Relaxed structures: V6OsGe

A uniaxial stress strained V6OsGe along [110]. Positive strain is tensile. Indices refer to the conventional cell of the ordered crystal (Pm-3). The atoms and the rest of the lattice relaxed, so that the only stress is the imposed one.

V6OsGe (Pm-3), relaxed in PBE (VASP):
{"group": "Pm-3", "cell": {"a": 4.774}, "sites": [["Ge", "1a", 0, 0, 0], ["Os", "1b", 0.5, 0.5, 0.5], ["V", "6f", 0, 0.5, 0.2531]]}

V6OsGe (Pm-3), -1.5% uniaxial strain along [110], relaxed in PBE (VASP):
{"group": "P2/m", "cell": {"a": 4.753, "b": 4.79, "c": 4.754, "beta": 91.23}, "sites": [["Ge", "1a", 0, 0, 0], ["Os", "1h", 0.5, 0.5, 0.5], ["V", "2j", 0.5, 0.2529, 0], ["V", "2m", 0.2534, 0, 0.5011], ["V", "2n", 0.0011, 0.5, 0.2526]]}

V6OsGe (Pm-3), +1.5% uniaxial strain along [110], relaxed in PBE (VASP):
{"group": "P2/m", "cell": {"a": 4.796, "b": 4.759, "c": 4.796, "beta": 91.2}, "sites": [["Ge", "1a", 0, 0, 0], ["Os", "1h", 0.5, 0.5, 0.5], ["V", "2j", 0.5, 0.2533, 0], ["V", "2m", 0.2527, 0, 0.5011], ["V", "2n", 0.0012, 0.5, 0.2537]]}

V6OsGe (Pm-3), +3% uniaxial strain along [110], relaxed in PBE (VASP):
{"group": "P2/m", "cell": {"a": 4.818, "b": 4.743, "c": 4.82, "beta": 92.35}, "sites": [["Ge", "1a", 0, 0, 0], ["Os", "1h", 0.5, 0.5, 0.5], ["V", "2j", 0.5, 0.2536, 0], ["V", "2m", 0.2524, 0, 0.502], ["V", "2n", 0.0023, 0.5, 0.2543]]}

V6OsGe (Pm-3), +3% uniaxial strain along [110], other dimensions held, relaxed in PBE (VASP):
{"group": "P2/m", "cell": {"a": 4.846, "b": 4.774, "c": 4.846, "beta": 91.69}, "sites": [["Ge", "1a", 0, 0, 0], ["Os", "1h", 0.5, 0.5, 0.5], ["V", "2k", 0, 0.254, 0.5], ["V", "2m", 0.4985, 0, 0.7471], ["V", "2n", 0.2547, 0.5, 0.002]]}
